Relaxed structures: InN

A uniaxial stress strained InN along [0001]. Positive strain is tensile. The atoms and the rest of the lattice relaxed, so that the only stress is the imposed one.

InN (P63mc), -1.5% uniaxial strain along [0001], relaxed in PBE (VASP):
{"group": "P6_3mc", "cell": {"a": 3.597, "c": 5.704}, "sites": [["In", "2b", "1/3", "2/3", 0.5015], ["N", "2b", "1/3", "2/3", 0.1185]]}

InN (P63mc), +1.5% uniaxial strain along [0001], relaxed in PBE (VASP):
{"group": "P6_3mc", "cell": {"a": 3.569, "c": 5.878}, "sites": [["In", "2b", "1/3", "2/3", 0.4976], ["N", "2b", "1/3", "2/3", 0.1224]]}

InN (P63mc), +3% uniaxial strain along [0001], relaxed in PBE (VASP):
{"group": "P6_3mc", "cell": {"a": 3.557, "c": 5.965}, "sites": [["In", "2b", "1/3", "2/3", 0.496], ["N", "2b", "1/3", "2/3", 0.124]]}

InN (P63mc), +3% uniaxial strain along [0001], other dimensions held, relaxed in PBE (VASP):
{"group": "P6_3mc", "cell": {"a": 3.583, "c": 5.965}, "sites": [["In", "2b", "1/3", "2/3", 0.4968], ["N", "2b", "1/3", "2/3", 0.1232]]}
